Relaxed structures: Sr2TiO4

Shear strain was applied to Sr2TiO4 between [110] and [001]. The strain is the decrease of the right angle between them, in hundredths of a radian. Only the atoms relaxed in the strained cells.

Sr2TiO4 (I4/mmm), +1.2% shear strain between [110] and [001], relaxed in r2SCAN (our DFT code):
{"group": "C2/m", "cell": {"a": 5.499, "b": 5.499, "c": 6.837, "beta": 113.02}, "sites": [["O", "4e", 0.25, 0.25, 0], ["O", "4i", 0.1552, 0, 0.3158], ["Sr", "4i", 0.1442, 0.5, 0.2906], ["Ti", "2a", 0, 0, 0]]}

Sr2TiO4 (I4/mmm), +1.2% shear strain between [110] and [001], relaxed in PBEsol (our DFT code):
{"group": "C2/m", "cell": {"a": 5.475, "b": 5.475, "c": 6.789, "beta": 113.09}, "sites": [["O", "4e", 0.25, 0.25, 0], ["O", "4i", 0.1559, 0, 0.3172], ["Sr", "4i", 0.1442, 0.5, 0.2904], ["Ti", "2a", 0, 0, 0]]}

Sr2TiO4 (I4/mmm), +1.2% shear strain between [110] and [001], relaxed in r2SCAN+D3(BJ)-ATM (our DFT code):
{"group": "C2/m", "cell": {"a": 5.485, "b": 5.485, "c": 6.82, "beta": 113.02}, "sites": [["O", "4e", 0.25, 0.25, 0], ["O", "4i", 0.1554, 0, 0.3163], ["Sr", "4i", 0.1443, 0.5, 0.2909], ["Ti", "2a", 0, 0, 0]]}

Sr2TiO4 (I4/mmm), +1.2% shear strain between [110] and [001], relaxed in vdW-DF-cx (SIESTA):
{"group": "C2/m", "cell": {"a": 5.489, "b": 5.489, "c": 6.843, "beta": 112.96}, "sites": [["O", "4e", 0.25, 0.25, 0], ["O", "4i", 0.1555, 0, 0.3164], ["Sr", "4i", 0.144, 0.5, 0.2907], ["Ti", "2a", 0, 0, 0]]}

Sr2TiO4 (I4/mmm), +2.4% shear strain between [110] and [001], relaxed in r2SCAN (our DFT code):
{"group": "C2/m", "cell": {"a": 5.5, "b": 5.499, "c": 6.807, "beta": 112.44}, "sites": [["O", "4e", 0.25, 0.25, 0], ["O", "4i", 0.1525, 0, 0.3158], ["Sr", "4i", 0.1432, 0.5, 0.2906], ["Ti", "2a", 0, 0, 0]]}

Sr2TiO4 (I4/mmm), +2.4% shear strain between [110] and [001], relaxed in PBEsol (our DFT code):
{"group": "C2/m", "cell": {"a": 5.475, "b": 5.475, "c": 6.759, "beta": 112.51}, "sites": [["O", "4e", 0.25, 0.25, 0], ["O", "4i", 0.1532, 0, 0.3173], ["Sr", "4i", 0.1432, 0.5, 0.2904], ["Ti", "2a", 0, 0, 0]]}

Sr2TiO4 (I4/mmm), +2.4% shear strain between [110] and [001], relaxed in r2SCAN+D3(BJ)-ATM (our DFT code):
{"group": "C2/m", "cell": {"a": 5.485, "b": 5.485, "c": 6.79, "beta": 112.44}, "sites": [["O", "4e", 0.25, 0.25, 0], ["O", "4i", 0.1527, 0, 0.3163], ["Sr", "4i", 0.1432, 0.5, 0.291], ["Ti", "2a", 0, 0, 0]]}

Sr2TiO4 (I4/mmm), +2.4% shear strain between [110] and [001], relaxed in vdW-DF-cx (SIESTA):
{"group": "C2/m", "cell": {"a": 5.49, "b": 5.489, "c": 6.813, "beta": 112.38}, "sites": [["O", "4e", 0.25, 0.25, 0], ["O", "4i", 0.1528, 0, 0.3164], ["Sr", "4i", 0.1426, 0.5, 0.2907], ["Ti", "2a", 0, 0, 0]]}

Sr2TiO4 (I4/mmm), +3.6% shear strain between [110] and [001], relaxed in r2SCAN (our DFT code):
{"group": "C2/m", "cell": {"a": 5.5, "b": 5.499, "c": 6.777, "beta": 111.86}, "sites": [["O", "4e", 0.25, 0.25, 0], ["O", "4i", 0.1498, 0, 0.3158], ["Sr", "4i", 0.1421, 0.5, 0.2907], ["Ti", "2a", 0, 0, 0]]}

Sr2TiO4 (I4/mmm), +3.6% shear strain between [110] and [001], relaxed in PBEsol (our DFT code):
{"group": "C2/m", "cell": {"a": 5.476, "b": 5.475, "c": 6.729, "beta": 111.93}, "sites": [["O", "4e", 0.25, 0.25, 0], ["O", "4i", 0.1505, 0, 0.3173], ["Sr", "4i", 0.1423, 0.5, 0.2905], ["Ti", "2a", 0, 0, 0]]}

Sr2TiO4 (I4/mmm), +3.6% shear strain between [110] and [001], relaxed in r2SCAN+D3(BJ)-ATM (our DFT code):
{"group": "C2/m", "cell": {"a": 5.485, "b": 5.485, "c": 6.76, "beta": 111.86}, "sites": [["O", "4e", 0.25, 0.25, 0], ["O", "4i", 0.15, 0, 0.3163], ["Sr", "4i", 0.1421, 0.5, 0.291], ["Ti", "2a", 0, 0, 0]]}

Sr2TiO4 (I4/mmm), +3.6% shear strain between [110] and [001], relaxed in vdW-DF-cx (SIESTA):
{"group": "C2/m", "cell": {"a": 5.49, "b": 5.489, "c": 6.783, "beta": 111.79}, "sites": [["O", "4e", 0.25, 0.25, 0], ["O", "4i", 0.1502, 0, 0.3164], ["Sr", "4i", 0.1412, 0.5, 0.2908], ["Ti", "2a", 0, 0, 0]]}
